Relaxed structures: RhAgTe4

In RhAgTe4, a fraction x of the Rh atoms was replaced by Co. Every composition used one cell of 12 atoms with 2 of these sites, and the atoms and the lattice relaxed.

RhAgTe4 (P2/m), relaxed in AM05 (VASP):
{"group": "P2/m", "cell": {"a": 5.139, "b": 4.06, "c": 7.331, "beta": 90.25}, "sites": [["Ag", "1a", 0, 0, 0], ["Rh", "1f", 0, 0.5, 0.5], ["Te", "2m", 0.2801, 0, 0.376], ["Te", "2n", 0.2403, 0.5, 0.816]]}

RhAgTe4 (P2/m), relaxed in MS1 (VASP):
{"group": "P2/m", "cell": {"a": 5.183, "b": 4.075, "c": 7.417, "beta": 90.24}, "sites": [["Ag", "1a", 0, 0, 0], ["Rh", "1f", 0, 0.5, 0.5], ["Te", "2m", 0.2826, 0, 0.6203], ["Te", "2n", 0.2284, 0.5, 0.1847]]}

RhAgTe4 (P2/m), relaxed in r2SCAN+rVV10 (our DFT code):
{"group": "P2/m", "cell": {"a": 5.224, "b": 4.068, "c": 7.398, "beta": 91.14}, "sites": [["Ag", "1a", 0, 0, 0], ["Rh", "1f", 0, 0.5, 0.5], ["Te", "2m", 0.2815, 0, 0.3799], ["Te", "2n", 0.2382, 0.5, 0.8198]]}

RhAgTe4 (P2/m), relaxed in HSE06 (our DFT code):
{"group": "P2/m", "cell": {"a": 5.237, "b": 4.075, "c": 7.537, "beta": 90.04}, "sites": [["Ag", "1a", 0, 0, 0], ["Rh", "1f", 0, 0.5, 0.5], ["Te", "2m", 0.285, 0, 0.3865], ["Te", "2n", 0.2204, 0.5, 0.8149]]}

CoRhAg2Te8 (C2/m), relaxed in PBEsol (our DFT code):
{"group": "C2/m", "cell": {"a": 10.244, "b": 7.969, "c": 8.776, "beta": 124.5}, "sites": [["Ag", "4e", 0.25, 0.25, 0], ["Co", "2c", 0, 0, 0.5], ["Rh", "2d", 0, 0.5, 0.5], ["Te", "4i", 0.0296, 0.5, 0.8174], ["Te", "4i", 0.0307, 0, 0.8052], ["Te", "8j", 0.1987, 0.2419, 0.6256]]}

CoRhAg2Te8 (C2/m), relaxed in AM05 (VASP):
{"group": "C2/m", "cell": {"a": 10.271, "b": 7.98, "c": 8.854, "beta": 124.71}, "sites": [["Ag", "4e", 0.25, 0.25, 0], ["Co", "2c", 0, 0, 0.5], ["Rh", "2d", 0, 0.5, 0.5], ["Te", "4i", 0.032, 0.5, 0.8155], ["Te", "4i", 0.0334, 0, 0.803], ["Te", "8j", 0.1979, 0.2419, 0.6229]]}

CoRhAg2Te8 (C2/m), relaxed in MS1 (VASP):
{"group": "C2/m", "cell": {"a": 10.374, "b": 8.025, "c": 8.992, "beta": 125.05}, "sites": [["Ag", "4e", 0.25, 0.25, 0], ["Co", "2c", 0, 0, 0.5], ["Rh", "2d", 0, 0.5, 0.5], ["Te", "4i", 0.0376, 0.5, 0.8147], ["Te", "4i", 0.0418, 0, 0.8056], ["Te", "8j", 0.1982, 0.2427, 0.6192]]}

CoRhAg2Te8 (C2/m), relaxed in r2SCAN+rVV10 (our DFT code):
{"group": "C2/m", "cell": {"a": 10.44, "b": 8.019, "c": 8.898, "beta": 124.3}, "sites": [["Ag", "4e", 0.25, 0.25, 0], ["Co", "2c", 0, 0, 0.5], ["Rh", "2d", 0, 0.5, 0.5], ["Te", "4i", 0.0365, 0.5, 0.8197], ["Te", "4i", 0.0382, 0, 0.8091], ["Te", "8j", 0.1968, 0.2427, 0.6185]]}

CoRhAg2Te8 (C2/m), relaxed in HSE06 (our DFT code):
{"group": "C2/m", "cell": {"a": 10.486, "b": 8.04, "c": 9.108, "beta": 124.73}, "sites": [["Ag", "4e", 0.25, 0.25, 0], ["Co", "2c", 0, 0, 0.5], ["Rh", "2d", 0, 0.5, 0.5], ["Te", "4i", 0.0429, 0.5, 0.815], ["Te", "4i", 0.0458, 0, 0.8062], ["Te", "8j", 0.1964, 0.2437, 0.6122]]}

CoAgTe4 (P2/m), relaxed in r2SCAN (our DFT code):
{"group": "P2/m", "cell": {"a": 5.289, "b": 3.973, "c": 7.409, "beta": 91.83}, "sites": [["Ag", "1a", 0, 0, 0], ["Co", "1f", 0, 0.5, 0.5], ["Te", "2m", 0.2707, 0, 0.3871], ["Te", "2n", 0.2295, 0.5, 0.808]]}

CoAgTe4 (P2/m), relaxed in PBEsol (our DFT code):
{"group": "P2/m", "cell": {"a": 5.133, "b": 3.887, "c": 7.208, "beta": 92.43}, "sites": [["Ag", "1a", 0, 0, 0], ["Co", "1f", 0, 0.5, 0.5], ["Te", "2m", 0.2638, 0, 0.3748], ["Te", "2n", 0.2567, 0.5, 0.8043]]}

CoAgTe4 (P2/m), relaxed in r2SCAN+rVV10 (our DFT code):
{"group": "P2/m", "cell": {"a": 5.217, "b": 3.943, "c": 7.31, "beta": 92.33}, "sites": [["Ag", "1a", 0, 0, 0], ["Co", "1f", 0, 0.5, 0.5], ["Te", "2m", 0.2688, 0, 0.3826], ["Te", "2n", 0.2426, 0.5, 0.8091]]}

CoAgTe4 (P2/m), relaxed in HSE06 (our DFT code):
{"group": "P2/m", "cell": {"a": 5.25, "b": 3.966, "c": 7.438, "beta": 90.87}, "sites": [["Ag", "1a", 0, 0, 0], ["Co", "1f", 0, 0.5, 0.5], ["Te", "2m", 0.2763, 0, 0.3892], ["Te", "2n", 0.2227, 0.5, 0.8067]]}
